Relaxed structures: Sn5Si7

Hydrostatic pressure was applied to Sn5Si7. The atoms and the lattice relaxed at each pressure.

Sn5Si7 (Cm), relaxed in PBEsol (our DFT code):
{"group": "Cm", "cell": {"a": 11.575, "b": 4.099, "c": 13.772, "beta": 94.55}, "sites": [["Si", "2a", 0.0157, 0, 0.8937], ["Si", "2a", 0.036, 0, 0.6131], ["Si", "2a", 0.2391, 0, 0.5751], ["Si", "2a", 0.2408, 0.5, 0.4808], ["Si", "2a", 0.4337, 0, 0.8285], ["Si", "2a", 0.4376, 0, 0.6581], ["Si", "2a", 0.4905, 0.5, 0.0632], ["Sn", "2a", 0.0664, 0.5, 0.3518], ["Sn", "2a", 0.08, 0.5, 0.1508], ["Sn", "2a", 0.2378, 0, 0.9077], ["Sn", "2a", 0.2731, 0.5, 0.0455], ["Sn", "2a", 0.4493, 0.5, 0.4317]]}

Sn5Si7 (Cm), relaxed in SG4 (VASP):
{"group": "Cm", "cell": {"a": 11.543, "b": 4.08, "c": 13.749, "beta": 94.62}, "sites": [["Si", "2a", 0.0138, 0, 0.8931], ["Si", "2a", 0.0385, 0, 0.6154], ["Si", "2a", 0.2405, 0, 0.5756], ["Si", "2a", 0.2416, 0.5, 0.4817], ["Si", "2a", 0.4326, 0, 0.8278], ["Si", "2a", 0.4388, 0, 0.6579], ["Si", "2a", 0.4892, 0.5, 0.0623], ["Sn", "2a", 0.0678, 0.5, 0.3521], ["Sn", "2a", 0.079, 0.5, 0.1504], ["Sn", "2a", 0.2359, 0, 0.9051], ["Sn", "2a", 0.2714, 0.5, 0.0442], ["Sn", "2a", 0.4508, 0.5, 0.4343]]}

Sn5Si7 (Cm), relaxed in r2SCAN (our DFT code):
{"group": "Cm", "cell": {"a": 11.621, "b": 4.121, "c": 13.81, "beta": 94.51}, "sites": [["Si", "2a", 0.0173, 0, 0.895], ["Si", "2a", 0.034, 0, 0.6107], ["Si", "2a", 0.2382, 0, 0.5743], ["Si", "2a", 0.2406, 0.5, 0.4796], ["Si", "2a", 0.4344, 0, 0.8295], ["Si", "2a", 0.4369, 0, 0.6589], ["Si", "2a", 0.4909, 0.5, 0.0644], ["Sn", "2a", 0.0654, 0.5, 0.3515], ["Sn", "2a", 0.081, 0.5, 0.1507], ["Sn", "2a", 0.2391, 0, 0.91], ["Sn", "2a", 0.2743, 0.5, 0.0463], ["Sn", "2a", 0.448, 0.5, 0.4292]]}

Sn5Si7 (Cm), relaxed in HSE06 (our DFT code):
{"group": "Cm", "cell": {"a": 11.585, "b": 4.117, "c": 13.803, "beta": 94.28}, "sites": [["Si", "2a", 0.017, 0, 0.8949], ["Si", "2a", 0.0345, 0, 0.6109], ["Si", "2a", 0.2387, 0, 0.5738], ["Si", "2a", 0.2415, 0.5, 0.4791], ["Si", "2a", 0.4337, 0, 0.8297], ["Si", "2a", 0.4368, 0, 0.659], ["Si", "2a", 0.4899, 0.5, 0.0644], ["Sn", "2a", 0.0664, 0.5, 0.3514], ["Sn", "2a", 0.0797, 0.5, 0.1504], ["Sn", "2a", 0.2388, 0, 0.9107], ["Sn", "2a", 0.2731, 0.5, 0.0458], ["Sn", "2a", 0.4499, 0.5, 0.4299]]}

Sn5Si7 (Cm), relaxed in LDA (CP2K):
{"group": "Cm", "cell": {"a": 11.453, "b": 4.064, "c": 13.562, "beta": 94.22}, "sites": [["Si", "2a", 0.0171, 0, 0.8952], ["Si", "2a", 0.0352, 0, 0.6105], ["Si", "2a", 0.2395, 0, 0.5739], ["Si", "2a", 0.2424, 0.5, 0.4782], ["Si", "2a", 0.4338, 0, 0.8299], ["Si", "2a", 0.4374, 0, 0.6582], ["Si", "2a", 0.4884, 0.5, 0.0659], ["Sn", "2a", 0.0664, 0.5, 0.3516], ["Sn", "2a", 0.079, 0.5, 0.151], ["Sn", "2a", 0.2385, 0, 0.9111], ["Sn", "2a", 0.2718, 0.5, 0.0463], ["Sn", "2a", 0.4505, 0.5, 0.4281]]}

Sn5Si7 (Cm), at 1.5 GPa, relaxed in PBEsol (our DFT code):
{"group": "Cm", "cell": {"a": 11.497, "b": 4.062, "c": 13.628, "beta": 95.09}, "sites": [["Si", "2a", 0.0156, 0, 0.8935], ["Si", "2a", 0.0365, 0, 0.6137], ["Si", "2a", 0.2388, 0, 0.5759], ["Si", "2a", 0.239, 0.5, 0.4812], ["Si", "2a", 0.4334, 0, 0.8282], ["Si", "2a", 0.438, 0, 0.6576], ["Si", "2a", 0.4925, 0.5, 0.0636], ["Sn", "2a", 0.0643, 0.5, 0.3513], ["Sn", "2a", 0.0829, 0.5, 0.1517], ["Sn", "2a", 0.2377, 0, 0.9061], ["Sn", "2a", 0.2748, 0.5, 0.0463], ["Sn", "2a", 0.4465, 0.5, 0.4308]]}

Sn5Si7 (Cm), at 1.5 GPa, relaxed in r2SCAN (our DFT code):
{"group": "Cm", "cell": {"a": 11.544, "b": 4.085, "c": 13.674, "beta": 94.98}, "sites": [["Si", "2a", 0.0179, 0, 0.8946], ["Si", "2a", 0.0336, 0, 0.6108], ["Si", "2a", 0.2373, 0, 0.5751], ["Si", "2a", 0.2385, 0.5, 0.48], ["Si", "2a", 0.4346, 0, 0.8293], ["Si", "2a", 0.4366, 0, 0.6585], ["Si", "2a", 0.4934, 0.5, 0.0646], ["Sn", "2a", 0.0632, 0.5, 0.351], ["Sn", "2a", 0.0839, 0.5, 0.1516], ["Sn", "2a", 0.2397, 0, 0.9091], ["Sn", "2a", 0.2766, 0.5, 0.0474], ["Sn", "2a", 0.4448, 0.5, 0.428]]}

Sn5Si7 (Cm), at 1.5 GPa, relaxed in HSE06 (our DFT code):
{"group": "Cm", "cell": {"a": 11.511, "b": 4.082, "c": 13.669, "beta": 94.68}, "sites": [["Si", "2a", 0.0172, 0, 0.8947], ["Si", "2a", 0.0346, 0, 0.6111], ["Si", "2a", 0.2383, 0, 0.5746], ["Si", "2a", 0.24, 0.5, 0.4795], ["Si", "2a", 0.4337, 0, 0.8295], ["Si", "2a", 0.4369, 0, 0.6586], ["Si", "2a", 0.4916, 0.5, 0.0647], ["Sn", "2a", 0.0649, 0.5, 0.351], ["Sn", "2a", 0.0819, 0.5, 0.1512], ["Sn", "2a", 0.2389, 0, 0.9096], ["Sn", "2a", 0.2746, 0.5, 0.0467], ["Sn", "2a", 0.4474, 0.5, 0.4288]]}

Sn5Si7 (Cm), at 1.5 GPa, relaxed in LDA (CP2K):
{"group": "Cm", "cell": {"a": 11.38, "b": 4.031, "c": 13.43, "beta": 94.68}, "sites": [["Si", "2a", 0.0172, 0, 0.895], ["Si", "2a", 0.0353, 0, 0.6108], ["Si", "2a", 0.2391, 0, 0.5746], ["Si", "2a", 0.2407, 0.5, 0.4785], ["Si", "2a", 0.4337, 0, 0.8297], ["Si", "2a", 0.4377, 0, 0.6578], ["Si", "2a", 0.4904, 0.5, 0.0662], ["Sn", "2a", 0.0645, 0.5, 0.3512], ["Sn", "2a", 0.0815, 0.5, 0.1518], ["Sn", "2a", 0.2386, 0, 0.91], ["Sn", "2a", 0.2735, 0.5, 0.0472], ["Sn", "2a", 0.4479, 0.5, 0.4271]]}

Sn5Si7 (Cm), at 3 GPa, relaxed in PBEsol (our DFT code):
{"group": "Cm", "cell": {"a": 11.431, "b": 4.028, "c": 13.498, "beta": 95.78}, "sites": [["Si", "2a", 0.016, 0, 0.8933], ["Si", "2a", 0.0366, 0, 0.6144], ["Si", "2a", 0.2363, 0.5, 0.4816], ["Si", "2a", 0.2381, 0, 0.5765], ["Si", "2a", 0.4332, 0, 0.8279], ["Si", "2a", 0.4384, 0, 0.6571], ["Si", "2a", 0.4954, 0.5, 0.0641], ["Sn", "2a", 0.0609, 0.5, 0.3508], ["Sn", "2a", 0.0871, 0.5, 0.1527], ["Sn", "2a", 0.2379, 0, 0.9046], ["Sn", "2a", 0.2775, 0.5, 0.0472], ["Sn", "2a", 0.4426, 0.5, 0.4298]]}

Sn5Si7 (Cm), at 3 GPa, relaxed in SG4 (VASP):
{"group": "Cm", "cell": {"a": 11.401, "b": 4.007, "c": 13.479, "beta": 95.95}, "sites": [["Si", "2a", 0.0139, 0, 0.8926], ["Si", "2a", 0.0393, 0, 0.6171], ["Si", "2a", 0.2365, 0.5, 0.4823], ["Si", "2a", 0.2393, 0, 0.5773], ["Si", "2a", 0.4319, 0, 0.8271], ["Si", "2a", 0.4394, 0, 0.6569], ["Si", "2a", 0.495, 0.5, 0.063], ["Sn", "2a", 0.0614, 0.5, 0.3508], ["Sn", "2a", 0.087, 0.5, 0.1524], ["Sn", "2a", 0.2358, 0, 0.9017], ["Sn", "2a", 0.2766, 0.5, 0.0458], ["Sn", "2a", 0.4439, 0.5, 0.4329]]}

Sn5Si7 (Cm), at 3 GPa, relaxed in r2SCAN (our DFT code):
{"group": "Cm", "cell": {"a": 11.473, "b": 4.053, "c": 13.548, "beta": 95.56}, "sites": [["Si", "2a", 0.0189, 0, 0.8943], ["Si", "2a", 0.0328, 0, 0.6108], ["Si", "2a", 0.2356, 0.5, 0.4802], ["Si", "2a", 0.236, 0, 0.5756], ["Si", "2a", 0.435, 0, 0.829], ["Si", "2a", 0.4361, 0, 0.6579], ["Si", "2a", 0.497, 0.5, 0.0649], ["Sn", "2a", 0.0597, 0.5, 0.3505], ["Sn", "2a", 0.0878, 0.5, 0.1528], ["Sn", "2a", 0.2407, 0, 0.9085], ["Sn", "2a", 0.2798, 0.5, 0.049], ["Sn", "2a", 0.4406, 0.5, 0.4265]]}

Sn5Si7 (Cm), at 3 GPa, relaxed in HSE06 (our DFT code):
{"group": "Cm", "cell": {"a": 11.444, "b": 4.05, "c": 13.546, "beta": 95.17}, "sites": [["Si", "2a", 0.0179, 0, 0.8944], ["Si", "2a", 0.0342, 0, 0.6114], ["Si", "2a", 0.2374, 0, 0.575], ["Si", "2a", 0.2377, 0.5, 0.4795], ["Si", "2a", 0.4339, 0, 0.8293], ["Si", "2a", 0.4368, 0, 0.6582], ["Si", "2a", 0.4944, 0.5, 0.0649], ["Sn", "2a", 0.0621, 0.5, 0.3505], ["Sn", "2a", 0.0849, 0.5, 0.152], ["Sn", "2a", 0.2396, 0, 0.909], ["Sn", "2a", 0.277, 0.5, 0.048], ["Sn", "2a", 0.4442, 0.5, 0.4278]]}

Sn5Si7 (Cm), at 3 GPa, relaxed in LDA (CP2K):
{"group": "Cm", "cell": {"a": 11.314, "b": 4.001, "c": 13.306, "beta": 95.19}, "sites": [["Si", "2a", 0.0179, 0, 0.8946], ["Si", "2a", 0.0347, 0, 0.6109], ["Si", "2a", 0.238, 0, 0.5753], ["Si", "2a", 0.2384, 0.5, 0.4789], ["Si", "2a", 0.4339, 0, 0.8294], ["Si", "2a", 0.4372, 0, 0.6573], ["Si", "2a", 0.4934, 0.5, 0.0665], ["Sn", "2a", 0.0616, 0.5, 0.351], ["Sn", "2a", 0.0848, 0.5, 0.1527], ["Sn", "2a", 0.2394, 0, 0.909], ["Sn", "2a", 0.2763, 0.5, 0.0485], ["Sn", "2a", 0.4443, 0.5, 0.4258]]}
